Relaxed structures from a DFT study of As on B's site in BP (F-43m)

They can include metastable forms and reference structures, such as a clean host or a free molecule. Learned potentials proposed many of the starting structures, and made any amorphous part.

A periodic cell (AsB26P27, charge +2), relaxed in r2SCAN:
54
Lattice="-6.8043 0 6.8043 0 6.8043 6.8043 -6.8043 6.8043 0" pbc="T T T"
B -2.297 2.3 0.031
B -4.506 4.506 0.031
B -2.288 0.024 2.297
B -4.532 2.271 2.285
B -0.025 2.292 2.298
B -6.777 4.514 2.298
B -2.271 4.536 2.285
B -4.515 6.782 2.298
P -3.402 3.403 3.408
P -5.67 5.672 3.418
P -7.938 7.939 3.418
B -4.506 0.011 4.511
B -6.79 2.301 4.512
B -9.066 4.544 4.539
B -4.531 4.534 4.547
B -0.013 4.506 4.513
B -6.804 6.805 4.548
B -2.297 6.795 4.512
B -9.077 9.077 4.547
B -4.542 9.066 4.539
P -5.674 3.415 5.674
P -7.937 5.673 5.669
P -3.41 5.677 5.675
P -10.198 7.934 5.674
P -5.671 7.937 5.669
P -7.933 10.195 5.674
B -4.514 2.293 6.799
B -6.806 4.545 6.81
B -2.289 4.513 6.799
B -9.067 6.804 6.809
B -4.54 6.807 6.81
B -6.801 9.066 6.81
P -7.938 3.421 7.936
P -10.191 5.673 7.936
P -5.672 5.675 7.931
P -7.935 7.936 7.932
P -3.416 7.938 7.936
P -10.206 10.207 7.931
P -5.669 10.19 7.936
P -12.35 8.069 8.077
P -8.062 12.346 8.077
B -4.538 4.541 9.065
B -6.804 6.806 9.07
B -9.069 9.07 9.065
P -7.932 5.678 10.194
P -10.21 7.944 10.194
P -5.675 7.933 10.194
P -12.467 10.204 10.195
P -7.944 10.211 10.195
P -10.202 12.471 10.194
P -8.096 8.102 12.325
P -12.316 12.313 12.325
P -10.206 10.207 12.456
As -6.803 6.805 13.575

A periodic cell (AsB26P27), relaxed in r2SCAN:
54
Lattice="-6.8043 0 6.8043 0 6.8043 6.8043 -6.8043 6.8043 0" pbc="T T T"
B -2.279 2.282 0.018
B -4.509 4.509 0.019
As -6.797 6.802 0.047
B -6.79 4.505 2.285
P -3.394 3.395 3.39
P -5.664 5.668 3.37
P -7.929 7.927 3.372
B -6.79 2.285 4.514
B -9.059 4.536 4.537
B -4.531 4.533 4.527
B -11.312 6.801 4.514
B -6.796 6.798 4.52
B -2.283 6.794 4.512
B -9.061 9.063 4.527
B -4.535 9.061 4.538
B -6.802 11.312 4.515
P -5.654 3.4 5.657
P -7.929 5.666 5.656
P -3.396 5.657 5.657
P -10.196 7.937 5.656
P -5.664 7.929 5.656
P -7.937 10.196 5.657
B -6.792 4.531 6.795
B -9.064 6.802 6.796
B -4.529 6.793 6.796
B -11.301 9.099 6.795
B -6.8 9.065 6.797
B -9.095 11.3 6.796
P -7.927 3.399 7.929
P -10.199 5.669 7.929
P -5.66 5.661 7.922
P -7.932 7.933 7.922
P -3.394 7.926 7.928
P -10.199 10.2 7.921
P -5.665 10.198 7.929
P -12.259 8.137 8.08
P -8.135 12.263 8.079
B -6.803 2.286 9.089
B -9.062 4.535 9.071
B -11.307 6.795 9.092
B -6.796 6.798 9.063
B -9.062 9.067 9.069
B -4.531 9.061 9.07
B -11.334 11.333 9.069
B -9.089 13.604 9.091
P -7.929 5.666 10.194
P -10.2 7.931 10.195
P -5.663 7.93 10.193
P -12.47 10.198 10.196
P -7.927 10.202 10.197
P -10.197 12.47 10.195
P -8.071 8.07 12.321
P -12.329 12.333 12.327
P -10.198 10.2 12.461

A periodic cell (AsB26P27, charge +1, atomic moments summing to 0.4 μB), relaxed in r2SCAN:
54
Lattice="-6.8043 0 6.8043 0 6.8043 6.8043 -6.8043 6.8043 0" pbc="T T T"
B -2.289 2.293 0.028
B -4.513 4.514 0.028
As -6.804 6.805 0.011
B -2.289 0.012 2.294
B -4.536 2.268 2.277
B -0.014 2.291 2.292
B -6.789 4.515 2.292
B -2.267 4.539 2.277
B -4.514 6.794 2.294
P -3.401 3.403 3.401
P -5.671 5.674 3.397
P -7.937 7.936 3.397
B -4.511 0.009 4.518
B -6.793 2.295 4.519
B -9.068 4.541 4.54
B -4.535 4.538 4.539
B -0.01 4.512 4.519
B -6.804 6.806 4.539
B -2.292 6.798 4.519
B -9.072 9.073 4.539
B -4.539 9.07 4.54
P -5.667 3.411 5.67
P -7.938 5.672 5.665
P -3.406 5.669 5.669
P -10.201 7.941 5.669
P -5.669 7.939 5.665
P -7.941 10.2 5.67
B -4.508 2.298 6.803
B -6.802 4.542 6.806
B -2.295 4.508 6.803
B -9.069 6.808 6.806
B -4.538 6.803 6.806
B -6.805 9.069 6.806
P -7.935 3.412 7.935
P -10.199 5.675 7.936
P -5.668 5.67 7.933
P -7.939 7.941 7.933
P -3.408 7.936 7.936
P -10.206 10.207 7.93
P -5.672 10.199 7.935
P -12.308 8.106 8.076
P -8.104 12.308 8.076
B -6.803 6.805 9.07
B -9.071 9.074 9.075
B -11.34 11.341 9.075
P -7.935 5.675 10.198
P -10.208 7.937 10.2
P -5.672 7.936 10.198
P -12.477 10.205 10.2
P -7.935 10.21 10.2
P -10.204 12.478 10.2
P -8.081 8.084 12.332
P -12.33 12.331 12.332
P -10.206 10.208 12.467

A periodic cell (AsB63P64), relaxed in r2SCAN:
128
Lattice="-9.0723 0 9.0723 0 9.0723 9.0723 -9.0723 9.0723 0" pbc="T T T"
B -2.296 2.295 0.009
B -4.534 4.532 0.002
B -2.32 0.006 2.317
B -0.006 2.302 2.301
B -6.806 4.541 2.266
B -2.269 4.538 2.269
B -9.074 6.767 2.307
B -4.537 6.805 2.266
B -6.775 9.064 2.296
P -3.402 3.403 3.401
P -5.672 5.675 3.399
P -7.944 7.943 3.4
P -10.214 10.213 3.403
B -6.802 2.27 4.532
B -2.27 2.269 4.54
B -9.07 4.532 4.538
B -4.536 4.536 4.534
B -11.342 6.804 4.543
B -6.807 6.806 4.532
B -2.267 6.804 4.537
B -13.608 9.07 4.538
B -9.077 9.075 4.535
B -4.535 9.066 4.538
B -6.806 11.339 4.542
B -9.075 13.606 4.538
P -5.669 3.405 5.669
P -7.939 5.676 5.67
P -3.403 5.673 5.67
P -10.208 7.943 5.67
P -5.674 7.94 5.671
P -12.47 10.208 5.671
P -7.942 10.208 5.671
P -10.208 12.476 5.673
B -6.755 0.007 6.753
B -9.063 2.295 6.777
B -4.53 2.27 6.8
B -11.338 4.54 6.806
B -6.804 4.538 6.803
B -2.267 4.539 6.804
B -13.602 6.806 6.804
B -9.073 6.806 6.804
B -4.537 6.804 6.805
B -11.339 9.072 6.805
B -6.807 9.072 6.806
B -2.295 9.06 6.779
B -9.072 11.34 6.805
B -4.54 11.338 6.808
B -6.806 13.6 6.805
P -7.935 3.41 7.937
P -10.204 5.676 7.939
P -5.672 5.674 7.939
P -12.472 7.944 7.937
P -7.939 7.941 7.939
P -3.406 7.938 7.942
P -14.739 10.215 7.929
P -10.208 10.211 7.937
P -5.673 10.207 7.942
P -12.471 12.477 7.936
P -7.941 12.476 7.939
P -10.208 14.752 7.938
B -6.77 2.303 9.065
B -9.072 4.538 9.073
B -15.836 6.767 9.07
B -11.34 6.806 9.072
B -6.805 6.805 9.072
B -2.314 6.763 9.072
B -13.609 9.075 9.067
B -9.073 9.074 9.072
B -4.537 9.073 9.077
B -11.339 11.341 9.072
B -6.806 11.341 9.073
B -13.607 13.605 9.072
B -9.073 13.613 9.071
As -9.06 18.083 9.099
P -10.207 3.41 10.209
P -12.473 5.674 10.204
P -7.939 5.676 10.205
P -14.742 7.942 10.201
P -10.206 7.941 10.204
P -5.673 7.942 10.207
P -12.472 10.208 10.202
P -7.938 10.21 10.206
P -3.406 10.212 10.213
P -14.729 12.492 10.206
P -10.206 12.476 10.204
P -5.674 12.477 10.207
P -12.492 14.727 10.21
P -7.94 14.754 10.204
P -16.85 10.383 10.362
P -10.439 16.818 10.426
B -6.806 4.54 11.339
B -9.072 6.805 11.339
B -4.541 6.806 11.342
B -11.339 9.072 11.338
B -6.805 9.073 11.339
B -13.604 11.338 11.338
B -9.072 11.341 11.339
B -4.542 11.341 11.343
B -11.339 13.601 11.34
P -10.205 5.675 12.473
P -12.472 7.94 12.472
P -7.937 7.942 12.471
P -14.728 10.211 12.489
P -10.204 10.208 12.471
P -5.673 10.207 12.473
P -17.011 12.491 12.489
P -12.476 12.477 12.471
P -7.938 12.477 12.471
P -14.744 14.748 12.47
P -10.21 14.727 12.492
P -12.495 17.015 12.496
B -6.803 6.804 13.602
B -9.068 9.073 13.606
B -11.339 11.339 13.603
B -13.608 13.61 13.607
P -10.202 7.94 14.739
P -12.487 10.212 14.728
P -7.931 10.211 14.737
P -14.742 12.477 14.742
P -10.208 12.489 14.729
P -17.006 14.727 14.724
P -12.474 14.748 14.744
P -14.722 17.013 14.72
B -9.071 6.765 15.834
P -16.8 16.833 16.792
P -10.342 10.35 16.875
P -12.486 12.489 17.009
P -14.724 14.726 17.004

A periodic cell (AsB63P64, charge +2), relaxed in r2SCAN:
128
Lattice="-9.0723 0 9.0723 0 9.0723 9.0723 -9.0723 9.0723 0" pbc="T T T"
B -2.303 2.302 0.017
B -4.536 4.537 0.011
B -6.77 6.77 0.014
As -9.07 9.064 0.006
B -2.308 0.015 2.31
B -4.54 2.275 2.274
B -0.014 2.304 2.307
B -6.801 4.534 2.273
B -2.273 4.54 2.273
B -9.061 6.769 2.305
B -4.534 6.802 2.272
B -6.772 9.061 2.302
P -3.404 3.405 3.405
P -5.671 5.671 3.404
P -7.941 7.941 3.419
P -10.206 10.206 3.423
B -4.536 0.012 4.538
B -6.799 2.275 4.532
B -2.274 2.275 4.542
B -9.063 4.537 4.538
B -4.537 4.539 4.536
B -0.011 4.537 4.537
B -11.341 6.804 4.545
B -6.802 6.802 4.54
B -2.273 6.801 4.534
B -9.073 9.073 4.549
B -4.536 9.063 4.538
B -6.804 11.34 4.543
P -5.669 3.405 5.67
P -7.939 5.674 5.673
P -3.404 5.67 5.67
P -10.208 7.936 5.678
P -5.673 7.939 5.673
P -12.471 10.206 5.674
P -7.937 10.208 5.677
P -10.205 12.472 5.674
B -6.764 0.016 6.767
B -9.057 2.302 6.771
B -4.531 2.275 6.799
B -11.339 4.54 6.807
B -6.8 4.542 6.8
B -2.273 4.533 6.799
B -13.601 6.804 6.805
B -9.071 6.806 6.808
B -4.54 6.801 6.8
B -0.014 6.768 6.77
B -11.338 9.075 6.808
B -6.806 9.071 6.807
B -2.3 9.058 6.775
B -9.074 11.339 6.807
B -4.54 11.339 6.806
B -6.804 13.602 6.805
P -7.939 3.421 7.941
P -10.208 5.676 7.939
P -5.673 5.673 7.939
P -12.467 7.936 7.938
P -7.94 7.94 7.941
P -3.42 7.939 7.941
P -14.721 10.207 7.939
P -10.205 10.206 7.942
P -5.676 10.207 7.939
P -12.471 12.473 7.94
P -7.937 12.468 7.939
P -10.206 14.724 7.94
B -6.766 2.306 9.058
B -9.071 4.548 9.074
B -4.537 4.537 9.061
B -11.339 6.806 9.076
B -6.806 6.806 9.072
B -2.306 6.766 9.06
B -13.596 9.074 9.073
B -9.073 9.073 9.074
B -4.549 9.072 9.075
B -11.339 11.34 9.072
B -6.805 11.339 9.076
B -9.073 13.597 9.074
P -10.204 3.421 10.206
P -12.473 5.673 10.207
P -7.936 5.676 10.21
P -14.726 7.941 10.205
P -10.205 7.94 10.207
P -5.677 7.936 10.21
P -12.468 10.208 10.21
P -7.94 10.206 10.207
P -3.422 10.205 10.208
P -14.72 12.496 10.213
P -10.209 12.469 10.21
P -5.673 12.474 10.207
P -12.497 14.719 10.214
P -7.941 14.726 10.206
P -16.863 10.359 10.354
P -10.364 16.859 10.361
B -6.804 4.541 11.341
B -9.075 6.806 11.34
B -4.544 6.803 11.342
B -11.339 9.071 11.341
B -6.806 9.075 11.34
B -13.603 11.341 11.342
B -9.071 11.34 11.341
B -11.342 13.602 11.343
P -10.206 5.673 12.473
P -12.473 7.939 12.474
P -7.936 7.936 12.469
P -14.722 10.21 12.496
P -10.208 10.208 12.471
P -5.672 10.206 12.473
P -17.005 12.496 12.498
P -12.473 12.471 12.477
P -7.939 12.474 12.473
P -14.742 14.74 12.477
P -10.213 14.721 12.497
P -12.498 17.002 12.499
B -6.804 6.804 13.603
B -9.071 9.072 13.598
B -11.34 11.339 13.607
B -13.608 13.606 13.611
P -10.204 7.94 14.726
P -12.493 10.208 14.725
P -7.938 10.206 14.724
P -14.742 12.472 14.745
P -10.209 12.494 14.724
P -17.004 14.721 14.723
P -12.474 14.74 14.745
P -14.72 17.004 14.721
P -10.349 10.352 16.87
P -16.858 16.863 16.857
P -12.494 12.493 17.008
P -14.722 14.722 17.005

A periodic cell (AsB63P64), relaxed in r2SCAN:
128
Lattice="-9.0723 0 9.0723 0 9.0723 9.0723 -9.0723 9.0723 0" pbc="T T T"
As -0.012 0.005 0.01
B -2.304 2.307 0.004
B -4.537 4.538 0.005
B -6.771 6.773 0.009
B -2.305 0.004 2.304
B -4.536 2.268 2.268
B -0.005 2.307 2.304
B -6.802 4.534 2.271
B -9.064 6.767 2.307
B -4.534 6.804 2.27
B -6.765 9.066 2.307
P -3.4 3.402 3.399
P -5.668 5.669 3.403
P -7.935 7.935 3.406
P -10.205 10.206 3.403
B -4.537 0.007 4.537
B -6.803 2.271 4.534
B -2.268 2.269 4.534
B -9.069 4.537 4.536
B -4.535 4.535 4.535
B -0.005 4.537 4.537
B -11.339 6.805 4.542
B -6.802 6.803 4.537
B -2.27 6.804 4.534
B -9.072 9.073 4.537
B -4.536 9.068 4.536
B -6.804 11.341 4.541
P -5.67 3.403 5.671
P -7.938 5.671 5.669
P -3.404 5.67 5.669
P -10.204 7.938 5.672
P -5.671 7.936 5.671
P -12.471 10.206 5.671
P -7.937 10.204 5.672
P -10.206 12.472 5.671
B -6.772 0.009 6.772
B -9.064 2.31 6.765
B -4.534 2.27 6.802
B -11.338 4.542 6.805
B -6.803 4.543 6.802
B -2.27 4.535 6.802
B -13.604 6.808 6.807
B -9.071 6.806 6.804
B -4.538 6.805 6.803
B -0.009 6.772 6.77
B -11.338 9.074 6.805
B -6.804 9.071 6.804
B -2.308 9.066 6.764
B -9.072 11.34 6.804
B -4.541 11.34 6.805
B -6.807 13.605 6.807
P -7.934 3.408 7.935
P -10.204 5.673 7.939
P -5.669 5.669 7.938
P -12.471 7.939 7.941
P -7.938 7.937 7.938
P -3.405 7.936 7.936
P -14.737 10.209 7.937
P -10.207 10.209 7.938
P -5.673 10.204 7.939
P -12.474 12.473 7.937
P -7.94 12.471 7.941
P -10.209 14.736 7.936
B -6.766 2.309 9.065
B -9.072 4.538 9.072
B -4.536 4.536 9.068
B -11.339 6.806 9.074
B -6.804 6.805 9.07
B -2.308 6.767 9.065
B -13.607 9.074 9.073
B -9.072 9.074 9.071
B -4.537 9.073 9.072
B -11.341 11.342 9.072
B -6.804 11.341 9.073
B -9.073 13.609 9.073
P -10.208 3.405 10.207
P -12.474 5.67 10.206
P -7.938 5.673 10.204
P -14.737 7.936 10.209
P -10.206 7.938 10.206
P -5.673 7.938 10.204
P -12.471 10.204 10.206
P -7.939 10.208 10.206
P -3.403 10.207 10.205
P -14.723 12.494 10.208
P -10.205 12.471 10.205
P -5.669 12.472 10.207
P -12.494 14.723 10.207
P -7.935 14.735 10.21
P -16.824 10.385 10.384
P -10.386 16.817 10.388
B -11.34 4.54 11.341
B -6.806 4.542 11.339
B -9.073 6.806 11.339
B -4.541 6.807 11.338
B -11.34 9.071 11.34
B -6.805 9.075 11.339
B -13.605 11.34 11.339
B -9.072 11.341 11.341
B -11.339 13.605 11.339
P -10.205 5.67 12.475
P -12.474 7.936 12.474
P -7.939 7.939 12.471
P -14.724 10.208 12.493
P -10.206 10.205 12.472
P -5.671 10.206 12.474
P -17.008 12.493 12.493
P -12.473 12.473 12.472
P -7.938 12.473 12.475
P -14.743 14.743 12.473
P -10.207 14.725 12.493
P -12.493 17.008 12.493
B -6.807 6.807 13.603
B -9.073 9.074 13.606
B -11.34 11.341 13.604
B -13.608 13.61 13.608
P -10.209 7.937 14.737
P -12.494 10.208 14.723
P -7.937 10.21 14.737
P -14.743 12.473 14.745
P -10.207 12.494 14.723
P -17.01 14.726 14.727
P -12.474 14.743 14.745
P -14.727 17.009 14.727
P -10.385 10.387 16.819
P -16.847 16.844 16.846
P -12.493 12.493 17.008
P -14.727 14.727 17.01

A periodic cell (AsB63P64, charge +1, atomic moments summing to 0.4 μB), relaxed in r2SCAN:
128
Lattice="-9.0723 0 9.0723 0 9.0723 9.0723 -9.0723 9.0723 0" pbc="T T T"
As -0.006 0.009 0.007
B -2.305 2.307 0.011
B -4.537 4.537 0.009
B -6.77 6.77 0.013
B -2.304 0.009 2.307
B -4.537 2.27 2.273
B -0.009 2.307 2.308
B -6.8 4.532 2.274
B -2.27 4.54 2.273
B -9.063 6.767 2.308
B -4.533 6.801 2.273
B -6.765 9.063 2.31
P -3.402 3.402 3.404
P -5.669 5.669 3.405
P -7.936 7.937 3.415
P -10.205 10.206 3.413
B -4.537 0.007 4.539
B -6.801 2.271 4.536
B -2.27 2.27 4.54
B -9.066 4.537 4.538
B -4.536 4.535 4.538
B -0.007 4.537 4.539
B -11.34 6.805 4.546
B -6.801 6.802 4.541
B -2.271 6.801 4.535
B -9.072 9.072 4.543
B -4.535 9.066 4.538
B -6.804 11.34 4.545
P -5.67 3.402 5.672
P -7.939 5.671 5.673
P -3.404 5.669 5.671
P -10.205 7.938 5.677
P -5.671 7.938 5.673
P -12.473 10.206 5.673
P -7.938 10.205 5.676
P -10.206 12.472 5.673
B -6.77 0.011 6.773
B -9.062 2.308 6.769
B -4.534 2.271 6.803
B -11.339 4.542 6.808
B -6.802 4.541 6.804
B -2.272 4.533 6.803
B -13.602 6.806 6.808
B -9.071 6.805 6.807
B -4.539 6.802 6.804
B -0.011 6.77 6.772
B -11.339 9.074 6.807
B -6.804 9.071 6.807
B -2.307 9.063 6.768
B -9.073 11.34 6.807
B -4.542 11.34 6.807
B -6.806 13.603 6.808
P -7.936 3.412 7.939
P -10.205 5.673 7.941
P -5.67 5.67 7.94
P -12.47 7.939 7.942
P -7.938 7.938 7.94
P -3.411 7.937 7.939
P -14.732 10.208 7.941
P -10.206 10.206 7.941
P -5.673 10.204 7.941
P -12.474 12.473 7.941
P -7.939 12.47 7.942
P -10.209 14.73 7.939
B -6.767 2.308 9.065
B -9.072 4.54 9.075
B -4.536 4.537 9.069
B -11.339 6.805 9.076
B -6.805 6.805 9.073
B -2.305 6.768 9.065
B -13.604 9.073 9.075
B -9.072 9.073 9.073
B -4.54 9.072 9.075
B -11.34 11.341 9.073
B -6.804 11.34 9.075
B -9.073 13.605 9.075
P -10.207 3.41 10.209
P -12.472 5.671 10.208
P -7.938 5.673 10.207
P -14.732 7.937 10.211
P -10.206 7.939 10.207
P -5.674 7.938 10.207
P -12.47 10.206 10.209
P -7.939 10.206 10.207
P -3.41 10.207 10.208
P -14.722 12.494 10.212
P -10.206 12.47 10.208
P -5.67 12.471 10.209
P -12.494 14.722 10.212
P -7.937 14.73 10.211
P -16.837 10.375 10.379
P -10.371 16.839 10.374
B -6.805 4.543 11.341
B -9.073 6.806 11.341
B -4.543 6.805 11.342
B -11.339 9.072 11.342
B -6.805 9.074 11.341
B -13.603 11.34 11.342
B -9.072 11.34 11.342
B -11.34 13.603 11.342
P -10.205 5.671 12.475
P -12.472 7.938 12.475
P -7.94 7.939 12.472
P -14.722 10.21 12.498
P -10.206 10.205 12.473
P -5.672 10.205 12.475
P -17.006 12.494 12.498
P -12.473 12.473 12.477
P -7.939 12.472 12.476
P -14.744 14.742 12.476
P -10.209 14.723 12.497
P -12.494 17.005 12.497
B -6.806 6.806 13.605
B -9.073 9.073 13.607
B -11.339 11.34 13.605
B -13.608 13.609 13.61
P -10.209 7.937 14.735
P -12.495 10.209 14.725
P -7.938 10.208 14.736
P -14.742 12.474 14.746
P -10.209 12.495 14.725
P -17.007 14.724 14.727
P -12.474 14.741 14.746
P -14.724 17.006 14.727
P -10.377 10.377 16.837
P -16.854 16.853 16.857
P -12.495 12.495 17.009
P -14.724 14.724 17.01

A periodic cell (AsB26P27, charge +2), relaxed in HSE06:
54
Lattice="-6.8043 0 6.8043 0 6.8043 6.8043 -6.8043 6.8043 0" pbc="T T T"
B -2.297 2.3 0.031
B -4.506 4.506 0.031
B -2.288 0.024 2.297
B -4.532 2.271 2.285
B -0.025 2.292 2.298
B -6.777 4.514 2.298
B -2.271 4.536 2.285
B -4.515 6.782 2.298
P -3.402 3.403 3.408
P -5.67 5.672 3.418
P -7.938 7.939 3.418
B -4.506 0.011 4.511
B -6.79 2.301 4.512
B -9.066 4.544 4.539
B -4.531 4.534 4.547
B -0.013 4.506 4.513
B -6.804 6.805 4.548
B -2.297 6.795 4.512
B -9.077 9.077 4.547
B -4.542 9.066 4.539
P -5.674 3.415 5.674
P -7.937 5.673 5.669
P -3.41 5.677 5.675
P -10.198 7.934 5.674
P -5.671 7.937 5.669
P -7.933 10.195 5.674
B -4.514 2.293 6.799
B -6.806 4.545 6.81
B -2.289 4.513 6.799
B -9.067 6.804 6.809
B -4.54 6.807 6.81
B -6.801 9.066 6.81
P -7.938 3.421 7.936
P -10.191 5.673 7.936
P -5.672 5.675 7.931
P -7.935 7.936 7.932
P -3.416 7.938 7.936
P -10.206 10.207 7.931
P -5.669 10.19 7.936
P -12.35 8.069 8.077
P -8.062 12.346 8.077
B -4.538 4.541 9.065
B -6.804 6.806 9.07
B -9.069 9.07 9.065
P -7.932 5.678 10.194
P -10.21 7.944 10.194
P -5.675 7.933 10.194
P -12.467 10.204 10.195
P -7.944 10.211 10.195
P -10.202 12.471 10.194
P -8.096 8.102 12.325
P -12.316 12.313 12.325
P -10.206 10.207 12.456
As -6.803 6.805 13.575

A periodic cell (AsB26P27, charge +1, net moment 1 μB), relaxed in HSE06:
54
Lattice="-6.8043 0 6.8043 0 6.8043 6.8043 -6.8043 6.8043 0" pbc="T T T"
B -2.293 2.295 0.03
B -4.511 4.511 0.03
As -6.804 6.805 0.03
B -2.293 0.013 2.296
B -4.535 2.268 2.278
B -0.014 2.295 2.294
B -6.789 4.512 2.294
B -2.268 4.538 2.278
B -4.51 6.794 2.296
P -3.401 3.403 3.402
P -5.673 5.677 3.396
P -7.935 7.934 3.396
B -4.511 0.01 4.518
B -6.791 2.296 4.519
B -9.067 4.543 4.542
B -4.536 4.539 4.537
B -0.012 4.511 4.519
B -6.804 6.805 4.538
B -2.292 6.796 4.518
B -9.071 9.072 4.537
B -4.541 9.068 4.541
P -5.667 3.414 5.669
P -7.936 5.674 5.664
P -3.409 5.67 5.668
P -10.198 7.941 5.668
P -5.671 7.937 5.664
P -7.94 10.197 5.669
B -4.505 2.302 6.799
B -6.802 4.543 6.806
B -2.298 4.505 6.799
B -9.067 6.807 6.806
B -4.54 6.804 6.806
B -6.805 9.067 6.806
P -7.934 3.415 7.934
P -10.196 5.676 7.935
P -5.669 5.671 7.931
P -7.938 7.939 7.931
P -3.411 7.935 7.935
P -10.206 10.208 7.931
P -5.673 10.196 7.935
P -12.294 8.12 8.083
P -8.117 12.295 8.083
B -4.538 4.538 9.072
B -6.804 6.805 9.069
B -9.07 9.072 9.072
P -7.934 5.676 10.196
P -10.206 7.941 10.199
P -5.673 7.935 10.196
P -12.472 10.206 10.2
P -7.939 10.209 10.2
P -10.205 12.474 10.199
P -8.085 8.088 12.331
P -12.326 12.327 12.331
P -10.206 10.207 12.462

A periodic cell (AsB26P27), relaxed in HSE06:
54
Lattice="-6.8043 0 6.8043 0 6.8043 6.8043 -6.8043 6.8043 0" pbc="T T T"
B -2.281 2.283 0.021
B -4.507 4.509 0.021
As -6.797 6.799 0.082
P -3.394 3.396 3.388
P -5.667 5.672 3.368
P -7.925 7.923 3.368
B -6.788 2.284 4.516
B -9.059 4.535 4.537
B -4.534 4.535 4.52
B -11.312 6.803 4.515
B -6.796 6.798 4.521
B -2.28 6.793 4.515
B -9.058 9.061 4.52
B -4.533 9.061 4.537
B -6.804 11.312 4.516
P -5.654 3.403 5.656
P -7.929 5.667 5.653
P -3.4 5.657 5.654
P -10.192 7.939 5.654
P -5.664 7.929 5.653
P -7.939 10.192 5.655
B -4.491 2.301 6.789
B -6.792 4.534 6.795
B -2.297 4.491 6.789
B -9.061 6.804 6.795
B -4.531 6.792 6.795
B -6.801 9.062 6.795
P -7.924 3.401 7.926
P -10.195 5.672 7.926
P -5.659 5.66 7.922
P -7.934 7.936 7.922
P -3.397 7.924 7.926
P -10.198 10.2 7.924
P -5.668 10.195 7.926
P -12.24 8.157 8.087
P -8.156 12.244 8.086
B -6.801 2.289 9.09
B -9.062 4.534 9.069
B -11.304 6.797 9.092
B -6.796 6.798 9.06
B -9.063 9.068 9.07
B -4.53 9.061 9.069
B -11.334 11.332 9.07
B -6.791 11.307 9.089
B -9.092 13.603 9.092
P -7.928 5.667 10.191
P -10.198 7.932 10.195
P -5.664 7.929 10.191
P -12.468 10.199 10.197
P -7.929 10.201 10.197
P -10.199 12.468 10.195
P -8.069 8.068 12.329
P -12.329 12.333 12.33
P -10.198 10.2 12.458

A periodic cell (AsB26P27, charge +2), relaxed in DD-RSH-CAM:
54
Lattice="-6.8043 0 6.8043 0 6.8043 6.8043 -6.8043 6.8043 0" pbc="T T T"
B -2.297 2.3 0.031
B -4.506 4.506 0.031
B -2.288 0.024 2.297
B -4.532 2.271 2.285
B -0.025 2.292 2.298
B -6.777 4.514 2.298
B -2.271 4.536 2.285
B -4.515 6.782 2.298
P -3.402 3.403 3.408
P -5.67 5.672 3.418
P -7.938 7.939 3.418
B -4.506 0.011 4.511
B -6.79 2.301 4.512
B -9.066 4.544 4.539
B -4.531 4.534 4.547
B -0.013 4.506 4.513
B -6.804 6.805 4.548
B -2.297 6.795 4.512
B -9.077 9.077 4.547
B -4.542 9.066 4.539
P -5.674 3.415 5.674
P -7.937 5.673 5.669
P -3.41 5.677 5.675
P -10.198 7.934 5.674
P -5.671 7.937 5.669
P -7.933 10.195 5.674
B -4.514 2.293 6.799
B -6.806 4.545 6.81
B -2.289 4.513 6.799
B -9.067 6.804 6.809
B -4.54 6.807 6.81
B -6.801 9.066 6.81
P -7.938 3.421 7.936
P -10.191 5.673 7.936
P -5.672 5.675 7.931
P -7.935 7.936 7.932
P -3.416 7.938 7.936
P -10.206 10.207 7.931
P -5.669 10.19 7.936
P -12.35 8.069 8.077
P -8.062 12.346 8.077
B -4.538 4.541 9.065
B -6.804 6.806 9.07
B -9.069 9.07 9.065
P -7.932 5.678 10.194
P -10.21 7.944 10.194
P -5.675 7.933 10.194
P -12.467 10.204 10.195
P -7.944 10.211 10.195
P -10.202 12.471 10.194
P -8.096 8.102 12.325
P -12.316 12.313 12.325
P -10.206 10.207 12.456
As -6.803 6.805 13.575

A periodic cell (AsB26P27, charge +1, net moment 1 μB), relaxed in DD-RSH-CAM:
54
Lattice="-6.8043 0 6.8043 0 6.8043 6.8043 -6.8043 6.8043 0" pbc="T T T"
B -2.293 2.296 0.032
B -4.51 4.51 0.031
As -6.804 6.805 0.021
B -2.292 0.015 2.296
B -4.535 2.268 2.28
B -0.016 2.294 2.295
B -6.787 4.513 2.295
B -2.268 4.538 2.28
B -4.511 6.792 2.296
P -3.401 3.403 3.402
P -5.672 5.676 3.398
P -7.935 7.935 3.397
B -4.51 0.011 4.518
B -6.791 2.297 4.518
B -9.066 4.543 4.542
B -4.536 4.538 4.539
B -0.012 4.51 4.518
B -6.804 6.805 4.539
B -2.293 6.796 4.518
B -9.072 9.073 4.539
B -4.541 9.068 4.542
P -5.668 3.413 5.67
P -7.937 5.674 5.664
P -3.409 5.67 5.669
P -10.198 7.94 5.669
P -5.671 7.937 5.664
P -7.939 10.197 5.67
B -4.506 2.301 6.8
B -6.803 4.543 6.807
B -2.297 4.506 6.8
B -9.067 6.807 6.806
B -4.54 6.804 6.806
B -6.804 9.067 6.807
P -7.935 3.415 7.935
P -10.196 5.676 7.935
P -5.669 5.671 7.931
P -7.938 7.94 7.931
P -3.411 7.935 7.935
P -10.206 10.208 7.93
P -5.672 10.195 7.935
P -12.3 8.115 8.082
P -8.112 12.3 8.082
B -4.537 4.538 9.072
B -6.804 6.805 9.069
B -9.07 9.073 9.072
P -7.934 5.676 10.196
P -10.207 7.941 10.198
P -5.673 7.935 10.196
P -12.472 10.205 10.199
P -7.94 10.21 10.199
P -10.204 12.474 10.198
P -8.09 8.092 12.327
P -12.322 12.322 12.327
P -10.206 10.207 12.46
